Relaxed structures: FeNiB

In FeNiB, one B atom in 8 was replaced by C or O. All runs used one cell of 24 atoms, in which the atoms and the lattice relaxed.

FeNiB (Pnma), spin-polarized, relaxed in r2SCAN:
{"group": "Pnma", "cell": {"a": 5.528, "b": 3.097, "c": 6.331}, "sites": [["B", "4c", 0.2332, 0.75, 0.3689], ["Fe", "4c", 0.0256, 0.25, 0.1643], ["Ni", "4c", 0.1458, 0.25, 0.5635]]}

FeNiB (Pnma), spin-polarized, relaxed in r2SCAN+rVV10:
{"group": "Pnma", "cell": {"a": 5.513, "b": 3.087, "c": 6.318}, "sites": [["B", "4c", 0.2332, 0.75, 0.3686], ["Fe", "4c", 0.0256, 0.25, 0.1644], ["Ni", "4c", 0.146, 0.25, 0.5633]]}

FeNiB (Pnma), spin-polarized, relaxed in HSE06:
{"group": "Pnma", "cell": {"a": 5.623, "b": 3.088, "c": 6.346}, "sites": [["B", "4c", 0.2283, 0.25, 0.368], ["Fe", "4c", 0.0236, 0.75, 0.164], ["Ni", "4c", 0.1453, 0.75, 0.5642]]}

C substituting for B in FeNiB (Pnma), 1 in 8, spin-polarized, relaxed in r2SCAN:
24
Lattice="0 -6.161 0 5.5468 -3.0805 -0.0183 -0.0216 3.0805 6.3054" pbc="T T T"
Ni 3.611 -5.391 0.438
Ni 3.586 -2.31 0.388
B 1.474 -5.391 0.837
B 1.492 -2.31 0.815
Fe 5.424 -6.935 0.998
Fe 5.424 -3.847 0.998
Fe 2.612 -3.854 2.117
Fe 2.612 -0.766 2.117
C 4.203 -5.391 2.327
B 4.251 -2.31 2.306
Ni 0.808 -2.31 2.746
Ni 0.779 0.77 2.764
Ni 4.708 -6.884 3.503
Ni 4.708 -3.898 3.503
B 1.267 -3.847 3.987
B 1.267 -0.773 3.987
Fe 2.892 -5.391 4.179
Fe 2.921 -2.31 4.179
Fe 0.13 -2.31 5.284
Fe 0.121 0.77 5.253
B 4.049 -3.846 5.457
B 4.049 -0.774 5.457
Ni 1.956 -3.84 5.902
Ni 1.956 -0.781 5.902

C substituting for B in FeNiB (Pnma), 1 in 8, spin-polarized, relaxed in PBEsol:
24
Lattice="0 -6.2394 0 5.3912 -3.1197 -0.0282 -0.0325 3.1197 6.236" pbc="T T T"
Ni 3.497 -2.34 0.351
Ni 3.533 -5.46 0.467
B 1.427 -5.46 0.804
B 1.415 -2.34 0.786
Fe 5.283 -7.06 0.976
Fe 5.283 -3.859 0.976
Fe 2.523 -3.874 2.076
Fe 2.523 -0.806 2.076
B 4.11 -2.34 2.276
C 3.941 -5.46 2.404
Ni 0.747 -2.34 2.709
Ni 0.775 0.78 2.741
Ni 4.566 -6.993 3.446
Ni 4.566 -3.926 3.446
B 1.26 -3.89 3.915
B 1.26 -0.79 3.915
Fe 2.824 -5.46 4.124
Fe 2.837 -2.34 4.143
Fe 0.128 -2.34 5.197
Fe 0.118 0.78 5.192
B 3.953 -3.883 5.402
B 3.953 -0.797 5.402
Ni 1.893 -3.885 5.835
Ni 1.893 -0.794 5.835

C substituting for B in FeNiB (Pnma), 1 in 8, spin-polarized, relaxed in r2SCAN+rVV10:
24
Lattice="0 -6.1484 0 5.5313 -3.0742 -0.0163 -0.0193 3.0742 6.2911" pbc="T T T"
Ni 3.599 -5.38 0.436
Ni 3.575 -2.306 0.388
B 1.467 -5.38 0.835
B 1.485 -2.306 0.813
Fe 5.406 -6.92 1
Fe 5.406 -3.84 1
Fe 2.606 -3.847 2.113
Fe 2.606 -0.764 2.113
C 4.197 -5.38 2.319
B 4.237 -2.306 2.304
Ni 0.808 -2.306 2.74
Ni 0.777 0.769 2.757
Ni 4.696 -6.869 3.498
Ni 4.696 -3.891 3.498
B 1.27 -3.839 3.977
B 1.27 -0.772 3.977
Fe 2.883 -5.38 4.171
Fe 2.914 -2.306 4.17
Fe 0.124 0.769 5.241
Fe 0.133 -2.306 5.272
B 4.043 -3.838 5.447
B 4.043 -0.773 5.447
Ni 1.952 -3.832 5.89
Ni 1.952 -0.779 5.89

C substituting for B in FeNiB (Pnma), 1 in 8, spin-polarized, relaxed in HSE06:
24
Lattice="0 -6.1617 0 5.6314 -3.0809 -0.0096 -0.0119 3.0809 6.3221" pbc="T T T"
Ni 3.65 -5.392 0.44
Ni 3.635 -2.311 0.406
B 1.515 -5.392 0.837
B 1.539 -2.311 0.818
Fe 5.508 -6.92 1.016
Fe 5.508 -3.863 1.016
Fe 2.677 -3.855 2.123
Fe 2.677 -0.767 2.123
C 4.296 -5.392 2.327
B 4.342 -2.311 2.323
Ni 0.828 -2.311 2.751
Ni 0.792 0.77 2.758
Ni 4.791 -6.876 3.529
Ni 4.791 -3.907 3.529
B 1.278 -3.852 3.997
B 1.278 -0.769 3.997
Fe 2.931 -5.392 4.2
Fe 2.957 -2.311 4.201
Fe 0.135 -2.311 5.303
Fe 0.115 0.77 5.258
B 4.1 -3.85 5.484
B 4.1 -0.771 5.484
Ni 1.996 -3.847 5.915
Ni 1.996 -0.775 5.915

O substituting for B in FeNiB (Pnma), 1 in 8, spin-polarized, relaxed in r2SCAN:
24
Lattice="0 -6.1709 0 5.6527 -3.0855 -0.0408 -0.0544 3.0855 6.3205" pbc="T T T"
Ni 3.728 -5.4 0.366
Ni 3.68 -2.314 0.39
B 1.505 -5.4 0.801
B 1.472 -2.314 0.805
Fe 5.591 -6.975 0.929
Fe 5.591 -3.824 0.929
Fe 2.61 -3.794 2.093
Fe 2.61 -0.834 2.093
B 4.37 -2.314 2.287
O 3.811 -5.4 2.408
Ni 0.875 -2.314 2.782
Ni 0.785 0.771 2.759
Ni 4.812 -6.889 3.508
Ni 4.812 -3.91 3.508
B 1.276 -3.852 3.997
B 1.276 -0.776 3.997
Fe 2.904 -5.4 4.243
Fe 2.996 -2.314 4.193
Fe 0.133 -2.314 5.292
Fe 0.116 0.771 5.253
B 4.121 -3.866 5.454
B 4.121 -0.762 5.454
Ni 1.992 -3.854 5.908
Ni 1.992 -0.774 5.908

O substituting for B in FeNiB (Pnma), 1 in 8, spin-polarized, relaxed in PBEsol:
24
Lattice="0 -6.1454 0 5.527 -3.0727 -0.0775 -0.0947 3.0727 6.2729" pbc="T T T"
Ni 3.623 -2.305 0.32
Ni 3.655 -5.377 0.371
B 1.48 -5.377 0.788
B 1.434 -2.305 0.803
Fe 5.483 -6.962 0.879
Fe 5.483 -3.792 0.879
Fe 2.524 -3.752 2.057
Fe 2.524 -0.857 2.057
B 4.232 -2.305 2.226
O 3.645 -5.377 2.468
Ni 0.755 0.768 2.742
Ni 0.804 -2.305 2.765
Ni 4.658 -6.864 3.422
Ni 4.658 -3.89 3.422
B 1.24 -3.835 3.948
B 1.24 -0.774 3.948
Fe 2.905 -2.305 4.149
Fe 2.81 -5.377 4.181
Fe 0.096 -2.305 5.233
Fe 0.08 0.768 5.208
B 4.025 -3.832 5.391
B 4.025 -0.777 5.391
Ni 1.905 -3.833 5.85
Ni 1.905 -0.776 5.85

O substituting for B in FeNiB (Pnma), 1 in 8, spin-polarized, relaxed in r2SCAN+rVV10:
24
Lattice="0 -6.1553 0 5.6338 -3.0777 -0.0415 -0.0551 3.0777 6.3062" pbc="T T T"
Ni 3.716 -5.386 0.368
Ni 3.668 -2.308 0.387
B 1.5 -5.386 0.801
B 1.465 -2.308 0.803
Fe 5.572 -6.958 0.929
Fe 5.572 -3.813 0.929
Fe 2.6 -3.783 2.088
Fe 2.6 -0.833 2.088
B 4.352 -2.308 2.281
O 3.803 -5.386 2.4
Ni 0.87 -2.308 2.776
Ni 0.782 0.769 2.754
Ni 4.794 -6.87 3.496
Ni 4.794 -3.902 3.496
B 1.272 -3.842 3.989
B 1.272 -0.775 3.989
Fe 2.896 -5.386 4.231
Fe 2.986 -2.308 4.184
Fe 0.114 0.769 5.24
Fe 0.132 -2.308 5.279
B 4.108 -3.856 5.44
B 4.108 -0.761 5.44
Ni 1.984 -3.844 5.895
Ni 1.984 -0.772 5.895

O substituting for B in FeNiB (Pnma), 1 in 8, spin-polarized, relaxed in HSE06:
24
Lattice="0 -6.1578 0 5.7267 -3.0789 -0.0457 -0.0602 3.0789 6.3755" pbc="T T T"
Ni 3.793 -5.388 0.357
Ni 3.724 -2.309 0.411
B 1.527 -5.388 0.813
B 1.509 -2.309 0.795
Fe 5.66 -6.936 0.941
Fe 5.66 -3.84 0.941
Fe 2.653 -3.801 2.098
Fe 2.653 -0.817 2.098
B 4.458 -2.309 2.3
O 3.871 -5.388 2.439
Ni 0.898 -2.309 2.792
Ni 0.788 0.77 2.781
Ni 4.871 -6.851 3.539
Ni 4.871 -3.925 3.539
B 1.295 -3.838 4.022
B 1.295 -0.78 4.022
Fe 3.041 -2.309 4.237
Fe 2.929 -5.388 4.296
Fe 0.121 -2.309 5.346
Fe 0.081 0.77 5.281
B 4.137 -3.862 5.501
B 4.137 -0.756 5.501
Ni 2.014 -3.844 5.953
Ni 2.014 -0.775 5.953
